Tetragonal TiTaWAg from first principles

This crystal was derived from TiTaWRu (P4mm) by replacing Ru by Ag.

How was it computed?
Structure relaxed by r2SCAN in our DFT code. Relaxed separately: PBEsol (our DFT code).

Computing times, on virtual CPUs of a shared AMD EPYC server
Method | k-points | One run
r2SCAN (our DFT code) | 12×12×6 | 45 s on 1 CPU
PBEsol (our DFT code) | 12×12×6 | 33 s on 1 CPU
TPSS (Quantum ESPRESSO) | 12×12×6 | not given
HSE06 (our DFT code) | 10×10×5 | 56 s on 4 CPUs
N12-SX (VASP) | 10×10×6 | not given
One run is the wall time to compute the 4-atom cell from scratch, at fixed geometry with those k-points, plus any analysis of its bands, orbitals and charges, which differs between methods. N12-SX (VASP) takes its exact exchange from every second k-point along each axis.

The plasma energy is the unscreened one, from the bands' slopes on the Fermi surface, which was sampled on a fine grid of its own, and not on the k-mesh. It is not the plasmon's energy, which is shifted by transitions between bands. Among metals that have been measured, Drude fits to optical data mostly come within 10% of such values for simple and noble metals. They are up to about 40% lower for transition metals and their compounds, and lower still for strongly correlated ones. The mean over directions is a root mean square. Spin-orbit coupling can matter with Ta and W: in tests on metals with 5d elements, it lowered the plasma energy by 5% typically and 17% at most. The resistivity is only the part that phonons cause in a perfect, ordered crystal, by the Boltzmann equation with harmonic phonons and no thermal expansion. In tests, half of 74 compounds measured 1.1 to 2 times r2SCAN's value, or 1.2 to 2.1 times PBEsol's, in part from their defects. A quarter measured more, carbides often several times as much, and a few about a third less than was computed. Spin-orbit coupling is left out, and can matter with Ta or W: in tests with Ta, W, Re, Ir and Pt, leaving it out put the resistivity 4 to 36% low. With a mean free path under about 3 nm a real metal's resistivity begins to saturate. That is left out, and may be why PBEsol puts titanium's and vanadium's about 25% high. Vanadium's is 60% high in r2SCAN, which makes its coupling too strong. The mean over directions is the inverse of the mean conductivity, and is near a polycrystal's value.

Where are the atoms?
The crystal is tetragonal (P4mm). Its primitive cell in extended XYZ format, in Å:
4
Lattice="3.2644 0 0 0 3.2644 0 0 0 6.3504" pbc="T T T"
Ti 0 0 6.238
Ag 1.632 1.632 1.535
Ta 0 0 3.31
W 1.632 1.632 4.763

What does the calculation predict?
Property | Method and value
Formation energy (eV/atom) | r2SCAN gives 0.099, PBEsol gives 0.059
Volume per atom (Å³) | r2SCAN gives 16.92, PBEsol gives 16.55
Resistivity from phonons at 300 K (mean over directions), in μΩ cm | r2SCAN gives 35.9, PBEsol gives 31.6
Drude plasma energy (mean over directions), in eV | r2SCAN gives 4.52, PBEsol gives 4.60

It has no band gap in r2SCAN. It has none in HSE06 or N12-SX either. VdW-DF2 in the program VASP disagrees on the volume per atom, giving 18.44 Å³.

What is known of its stability?
At 0 K, r2SCAN finds no imaginary vibration in a supercell of 128 atoms. In r2SCAN it is unstable against its elements.